NaCuFeO2 (Pnma)

The starting structure is that of NaCu2O2 (Pnma), with the Cu on one of its sites replaced by Fe.

VASP relaxed the atoms and the lattice in PBE+U, with PBE PAW potentials (O, Na_pv, Fe_pv, Cu), a 520 eV cutoff, Gaussian smearing of 0.05 eV, U = 5.3 eV on Fe d and 4×7×2 k-points along the computed cell's own vectors. r2SCAN was run once at that geometry, with no U, from the same starting spins. The spins are collinear and spin–orbit coupling is left out, so no moment has an orbital part. An atom's moment is the part within a sphere round it, so the atoms' moments needn't add up to the cell's. In a test, such moments on V to Ni lay typically 0.2 to 0.4 μB from measured ordered moments. In a test, a search of spin orders like the one below ended with antiparallel spins for three in four known antiferromagnets, and with parallel ones for seven in eight ferromagnets.

Computing times, on virtual CPUs of a shared server
Method | k-points | Work | Runs | Total CPU time
PBE+U (VASP) | 4×7×2 | 1 cell of 20 atoms, relaxed | 14 | 26 h
r2SCAN (VASP) | 4×7×2 | 1 cell of 20 atoms, fixed geometry | 1 | 58 min
A total includes any relaxation, mostly from another method's geometry, and further runs for band edges, spin states, other properties or references, whose cells and meshes can differ.

The PBE+U formation energy is against the pure elements, each relaxed by the same method but with no U on Fe. It includes the fitted corrections of Wang et al. (2021) that the Materials Project uses: −0.687 eV for each O and −2.256 eV for each Fe. In a test on known compounds, such values lay typically 0.05 eV per atom from measured enthalpies, and over 0.18 in one case of ten. It doesn't show whether the crystal is stable against other compounds.

The crystal is orthorhombic (Pnma). Its 20-atom cell in POSCAR format:
NaCuFeO2
1.0
6.4911 0 0
0 3.1581 0
0 0 12.2552
O Na Fe Cu
8 4 4 4
Direct
0.3479 0.75 0.6063
0.6521 0.25 0.3937
0.8479 0.75 0.8937
0.1521 0.25 0.1063
0.9091 0.75 0.5926
0.0909 0.25 0.4074
0.4091 0.75 0.9074
0.5909 0.25 0.0926
0.3737 0.75 0.4128
0.6263 0.25 0.5872
0.8737 0.75 0.0872
0.1263 0.25 0.9128
0.8661 0.75 0.4098
0.1339 0.25 0.5902
0.3661 0.75 0.0902
0.6339 0.25 0.9098
0.3779 0.75 0.7564
0.6221 0.25 0.2436
0.8779 0.75 0.7436
0.1221 0.25 0.2564

Spin moments in μB, in the same order of atoms:
PBE+U: 0.06 0.06 0.06 0.06 0.06 0.06 0.06 0.06 0.00 0.00 0.00 0.00 3.72 3.72 3.72 3.72 0.04 0.04 0.04 0.04
r2SCAN: 0.13 0.13 0.13 0.13 0.13 0.13 0.13 0.13 0.00 0.00 0.00 0.00 3.66 3.66 3.66 3.66 0.03 0.03 0.03 0.03

Net spin moment of the 20-atom cell: PBE+U gives 16.00 μB, r2SCAN gives 16.00 μB
Formation energy: PBE+U gives −1.318 eV/atom
Volume: PBE+U gives 12.56 Å³ per atom

In PBE+U the state given has parallel spins, and a gap at the computed k-points. Its spins started with sizes of 5 μB on Fe and 1 μB on Cu. The crystal was first relaxed from a start with parallel spins, and two other patterns of signs were then tried at that geometry. The first state is the one given. The nearest other had antiparallel spins that cancel, and lay within 1 meV per atom of Fe of it, above or below. So small a difference leaves the true order open. The relaxation kept the symmetry of the atoms and their starting spins. Any distortions of under 0.02 Å were then averaged out.